AgCu6 (R-3)

The starting structure is a calculated one from the Open Quantum Materials Database.

r2SCAN: meta-GGA DFT (our DFT code), gave the structure
HSE06: hybrid DFT (our DFT code), at the r2SCAN geometry
PBEsol: plane-wave DFT (our DFT code), relaxed for itself
PET-MAD-S 1.6: machine-learned potential, relaxed for itself

Computing times, on virtual CPUs of a shared AMD EPYC server
Method | k-points | One run
r2SCAN (our DFT code) | 9×9×9 | 71 s on 1 CPU
r2SCAN (VASP) | 9×9×9 | not given
PBEsol (our DFT code) | 9×9×9 | 50 s on 1 CPU
TM (VASP) | 9×9×9 | not given
r2SCAN+SOC (our DFT code) | 9×9×9 | 2.4 min on 4 CPUs
HSE06 (our DFT code) | 9×9×9 | 40 s on 12 CPUs
PET-MAD-S 1.6 | n/a | under 1 s on 1 CPU
One run is the wall time to compute the 7-atom cell from scratch, at fixed geometry with those k-points, plus any analysis of its bands, orbitals and charges, which differs between methods.

HSE06 tends to make a metal's bands too wide and its moments too large, so a GGA is often nearer to measurement. The density of states is a broadened average over interpolated bands, and can be 20% or more from the value at the Fermi level itself.

The crystal is trigonal, R-3 (No. 148, hexagonal axes), with a = 6.850 Å, c = 6.364 Å. Its sites are Cu 18f (0.1393, 0.4316, 0.008); Ag 3a (0, 0, 0).

Property | r2SCAN | HSE06 | PBEsol | PET-MAD-S 1.6
Formation energy (eV/atom) | 0.066 | n/a | 0.056 | 0.058
Volume per atom (Å³) | 12.32 | n/a | 12.13 | 12.35
Bulk modulus (GPa) | n/a | n/a | 158 | 126
Density of states at E_F (states/eV per atom) | 0.30 | 0.23 | 0.31 | n/a
Shear modulus (GPa) | n/a | n/a | 49 | 42
Debye temperature from elasticity (K) | n/a | n/a | 332 | 308
Highest phonon at Γ (cm⁻¹) | n/a | n/a | 232 | 218

It has no band gap in r2SCAN. It has none in HSE06 either.

At 0 K, PBEsol finds no imaginary vibration at the zone centre. In r2SCAN it is unstable against its elements.